TaMo4S10 (Cm)

The starting structure is that of MoS2 (R3m), with 1/5 of the Mo replaced by Ta in one ordered arrangement.

How was it computed?
Our DFT code relaxed the cell in r2SCAN+D3(BJ), with our DFT code's soft PAW datasets, plane waves to 500 eV, Gaussian smearing of 0.1 eV. That geometry also served for the hybrid HSE06+D3(BJ) (our DFT code). A copy was also relaxed with rVV10 (our DFT code).

Computing times, on virtual CPUs of a shared AMD EPYC server
Method | k-points | One run
r2SCAN+D3(BJ) (our DFT code) | 10×10×10 | 6 min on 8 CPUs
r2SCAN+D3(BJ) (VASP) | 10×10×10 | not given
rVV10 (our DFT code) | 10×10×10 | 4.1 min on 6 CPUs
r2SCAN+SOC (our DFT code) | 10×10×10 | 3.3 min on 16 CPUs
HSE06+D3(BJ) (our DFT code) | 10×10×10 | 3.3 min on 16 CPUs
One run is the wall time to compute the 15-atom cell from scratch, at fixed geometry with those k-points, plus any analysis of its bands, orbitals and charges, which differs between methods.

The formation energy's elemental references include the S8 molecule. HSE06+D3(BJ) tends to make a metal's bands too wide and its moments too large, so a GGA is often nearer to measurement. The density of states is a broadened average over interpolated bands, and can be 20% or more from the value at the Fermi level itself. The k-mesh alone can make changes of about 3% in the density of states, so its trend here is hardly resolved.

Where are the atoms?
The crystal is monoclinic (Cm). Its primitive cell in extended XYZ format, in Å:
15
Lattice="0 -3.2129 0 -6.1122 1.6065 -0.0733 -1.9603 1.6065 -13.7729" pbc="T T T"
S -6.301 0 -12.253
S -3.235 1.606 -11.75
S -5.891 1.606 -9.526
S -2.862 0 -9.009
S -5.504 0 -6.68
S -2.425 -1.606 -6.169
S -5.109 1.606 -3.924
S -2.036 0 -3.421
S -4.721 0 -1.199
S -1.659 -1.606 -0.696
Mo -0.007 0 -0.007
Mo -1.585 0 -11.069
Mo -6.888 1.606 -5.531
Mo -0.39 -1.606 -2.728
Ta -1.187 -1.606 -8.289

What does the calculation predict?
Property | r2SCAN+D3(BJ) | HSE06+D3(BJ) | rVV10
Formation energy (eV/atom) | −1.109 | n/a | −1.006
Volume per atom (Å³) | 18.00 | n/a | 18.66
Density of states within 0.4 eV of E_F (states/eV per atom) | 0.22 | 0.16 | 0.25

It has no band gap in r2SCAN+D3(BJ), and the states at the Fermi level are mainly Mo d, S p and Ta d. It has none in HSE06+D3(BJ) either.

What has been measured?
A sample of this composition has been made, with a cell that fits P63/mmc (Hotje et al., 2005).